Relaxed structures: CdZnIn4O8

In CdZnIn4O8, every In atom was replaced by Al or Ga. Each began in the structure of CdZnIn4O8, and the atoms and the lattice relaxed within its symmetry.

CdZnIn4O8 (R3m), relaxed in PBEsol:
{"group": "R3m", "cell": {"a": 6.455, "c": 15.398}, "sites": [["Cd", "3a", 0, 0, 0.9996], ["In", "3a", 0, 0, 0.7588], ["In", "9b", 0.0039, 0.5019, 0.8802], ["O", "3a", 0, 0, 0.1399], ["O", "3a", 0, 0, 0.6224], ["O", "9b", 0.026, 0.513, 0.1325], ["O", "9b", 0.1853, 0.3706, 0.9606], ["Zn", "3a", 0, 0, 0.3771]]}

CdZnAl4O8 (R3m), relaxed in PBEsol:
{"group": "R3m", "cell": {"a": 5.803, "c": 14.538}, "sites": [["Al", "3a", 0, 0, 0.76], ["Al", "9b", 0.008, 0.504, 0.8803], ["Cd", "3a", 0, 0, 0.0057], ["O", "3a", 0, 0, 0.1467], ["O", "3a", 0, 0, 0.6252], ["O", "9b", 0.0107, 0.5054, 0.1388], ["O", "9b", 0.1868, 0.3737, 0.9481], ["Zn", "3a", 0, 0, 0.3779]]}

CdZnGa4O8 (R3m), relaxed in PBEsol:
{"group": "R3m", "cell": {"a": 5.999, "c": 14.742}, "sites": [["Cd", "3a", 0, 0, 0.9976], ["Ga", "3a", 0, 0, 0.2404], ["Ga", "9b", 0.1703, 0.3406, 0.4529], ["O", "3a", 0, 0, 0.3749], ["O", "3a", 0, 0, 0.856], ["O", "9b", 0.0406, 0.5203, 0.3811], ["O", "9b", 0.1744, 0.3488, 0.1966], ["Zn", "3a", 0, 0, 0.6217]]}

CdZnGa4O8 (R3m), held on the lattice of CdZnIn4O8, relaxed in r2SCAN:
{"group": "R3m", "cell": {"a": 6.459, "c": 15.419}, "sites": [["Cd", "3a", 0, 0, 0.9941], ["Ga", "3a", 0, 0, 0.761], ["Ga", "9b", 0.0184, 0.5092, 0.8795], ["O", "3a", 0, 0, 0.1422], ["O", "3a", 0, 0, 0.6333], ["O", "9b", 0.017, 0.5085, 0.1411], ["O", "9b", 0.1909, 0.3818, 0.9495], ["Zn", "3a", 0, 0, 0.3764]]}

CdZnGa4O8 (R3m), held on the lattice of CdZnIn4O8, relaxed in PBEsol:
{"group": "R3m", "cell": {"a": 6.455, "c": 15.398}, "sites": [["Cd", "3a", 0, 0, 0.9948], ["Ga", "3a", 0, 0, 0.7609], ["Ga", "9b", 0.0168, 0.5084, 0.8798], ["O", "3a", 0, 0, 0.1424], ["O", "3a", 0, 0, 0.6311], ["O", "9b", 0.0176, 0.5088, 0.1403], ["O", "9b", 0.1903, 0.3806, 0.9503], ["Zn", "3a", 0, 0, 0.3768]]}
